Li2RbPSe2S2 (Fmm2)

Li2RbPSe2S2 was modelled from Na2TlPS4 (I-42m) by replacing Tl by Rb, then replacing Na by Li, then replacing 50% of the S by Se in an ordered pattern.

The geometry is from r2SCAN (our DFT code, 500 eV cutoff) under symmetry constraints. Single-point runs followed with the hybrid HSE06 (VASP). Values from PBEsol (our DFT code) follow a separate relaxation.

Computing times, on virtual CPUs of a shared AMD EPYC server
Method | k-points | One run
r2SCAN (our DFT code) | 5×5×5 | 60 s on 1 CPU
PBEsol (our DFT code) | 5×5×5 | 36 s on 1 CPU
r2SCAN+D4 (our DFT code) | 5×5×5 | 32 s on 1 CPU
TASK (VASP) | 5×5×5 | not given
TPSSh (VASP) | 3×3×3 | not given
HSE06 (VASP) | 3×3×3 | not given
HSE06+BSE (VASP) | 6×6×6 | not given
One run is the wall time to compute the 8-atom cell from scratch, at fixed geometry with those k-points, plus any analysis of its bands, orbitals and charges, which differs between methods. The time of a method with +BSE in its name includes its semilocal bands and screening, but not the run whose gap it borrows.

The formation energy's elemental references include orthorhombic P and the S8 molecule.

The crystal is orthorhombic (Fmm2). Its primitive cell in extended XYZ format, in Å:
8
Lattice="-3.3261 3.3261 4.2317 3.3261 -3.3261 4.2317 3.4448 3.4448 -4.2317" pbc="T T T"
Li 0.059 3.385 1.977
Li 3.385 0.059 1.977
P 0 0 4.328
Se 1.28 1.28 3.048
Se 2.164 2.164 -1.183
S 1.19 -1.19 5.494
S -1.19 1.19 5.494
Rb 0 0 0.023

Property | r2SCAN | HSE06 | PBEsol
Band gap (eV) | 2.27 | 2.95 | 1.75
Formation energy (eV/atom) | −1.045 | n/a | −0.896
Volume per atom (Å³) | 24.24 | n/a | 23.40
Mean static permittivity | 7.4 | n/a | 7.9
Bulk modulus (GPa) | n/a | n/a | 27
Harmonic-mean electron mass (m_e) | 0.630 | n/a | 0.582

In r2SCAN the gap is direct; the valence edge is mainly Se p; the conduction edge is mainly Se p, S p and P s. Excitons were added by the Bethe-Salpeter equation (HSE06+BSE, in VASP), on r2SCAN bands moved rigidly to the gap of HSE06. In tests, such excitons' binding energies lay 10 to 90% above those of published calculations. The ions are held still. In a polar crystal their screening weakens the real binding, at times severalfold if it is well under 1 eV. In HSE06+BSE, the lowest direct exciton's binding energy is 0.59 eV. The binding energy counts from the smallest direct gap, and that exciton is dark or weak.

At 0 K, r2SCAN finds no imaginary vibration at the zone centre. Its r2SCAN energy of mixing from Li2RbPS4 and Li2RbPSe4 in the I-42m structure is +4 meV/atom.